Relaxed structures: Sb4Ta2O11

In Sb4Ta2O11, every Sb atom was replaced by P, Sc or La. Each began in the structure of Sb4Ta2O11, and the atoms and the lattice relaxed within its symmetry.

P4Ta2O11 (P-1), relaxed in PBEsol (VASP):
{"group": "P-1", "cell": {"a": 7.291, "b": 7.304, "c": 9.838, "alpha": 91.15, "beta": 98.48, "gamma": 94.54}, "sites": [["O", "2i", 0.0015, 0.0584, 0.8543], ["O", "2i", 0.0483, 0.6166, 0.7341], ["O", "2i", 0.1558, 0.7152, 0.2517], ["O", "2i", 0.1957, 0.2881, 0.7299], ["O", "2i", 0.1988, 0.5235, 0.4945], ["O", "2i", 0.2461, 0.4106, 0.1063], ["O", "2i", 0.2828, 0.1949, 0.3482], ["O", "2i", 0.3598, 0.9806, 0.1671], ["O", "2i", 0.3907, 0.8027, 0.7037], ["O", "2i", 0.3997, 0.5389, 0.9073], ["O", "2i", 0.4762, 0.5325, 0.3321], ["P", "2i", 0.0191, 0.1489, 0.7008], ["P", "2i", 0.1833, 0.8419, 0.1053], ["P", "2i", 0.3865, 0.3522, 0.0112], ["P", "2i", 0.4434, 0.0576, 0.3319], ["Ta", "2i", 0.2163, 0.4404, 0.309], ["Ta", "2i", 0.2829, 0.5468, 0.6847]]}

Sc4Ta2O11 (P-1), relaxed in PBEsol (VASP):
{"group": "P-1", "cell": {"a": 6.103, "b": 7.275, "c": 9.064, "alpha": 111.0, "beta": 90.24, "gamma": 93.34}, "sites": [["O", "2i", 0.0558, 0.4316, 0.1081], ["O", "2i", 0.1077, 0.1847, 0.5836], ["O", "2i", 0.1116, 0.9127, 0.0779], ["O", "2i", 0.1544, 0.6093, 0.5939], ["O", "2i", 0.226, 0.2615, 0.2868], ["O", "2i", 0.2533, 0.9913, 0.7651], ["O", "2i", 0.2669, 0.7695, 0.2734], ["O", "2i", 0.3716, 0.3582, 0.8837], ["O", "2i", 0.4484, 0.7618, 0.894], ["O", "2i", 0.4624, 0.0891, 0.4206], ["O", "2i", 0.4896, 0.5714, 0.3876], ["Sc", "2i", 0.0828, 0.0178, 0.3213], ["Sc", "2i", 0.1185, 0.5453, 0.3491], ["Sc", "2i", 0.2055, 0.1636, 0.0215], ["Sc", "2i", 0.2411, 0.6327, 0.0235], ["Ta", "2i", 0.4045, 0.1818, 0.6698], ["Ta", "2i", 0.4408, 0.7135, 0.6758]]}

La4Ta2O11 (P-1), relaxed in PBEsol (VASP):
{"group": "P-1", "cell": {"a": 6.497, "b": 7.797, "c": 10.091, "alpha": 108.56, "beta": 91.76, "gamma": 91.85}, "sites": [["La", "2i", 0.0814, 0.0371, 0.3421], ["La", "2i", 0.1497, 0.5316, 0.3485], ["La", "2i", 0.2439, 0.6421, 0.0235], ["La", "2i", 0.2462, 0.1363, 0.0067], ["O", "2i", 0.0748, 0.9213, 0.102], ["O", "2i", 0.076, 0.4285, 0.11], ["O", "2i", 0.1032, 0.2225, 0.6058], ["O", "2i", 0.1328, 0.6737, 0.6094], ["O", "2i", 0.2854, 0.2316, 0.262], ["O", "2i", 0.3081, 0.0166, 0.722], ["O", "2i", 0.3087, 0.7788, 0.2839], ["O", "2i", 0.3805, 0.3569, 0.8836], ["O", "2i", 0.3884, 0.8326, 0.8939], ["O", "2i", 0.4453, 0.5022, 0.6767], ["O", "2i", 0.476, 0.1934, 0.4786], ["Ta", "2i", 0.3928, 0.2506, 0.6798], ["Ta", "2i", 0.4119, 0.7643, 0.6901]]}
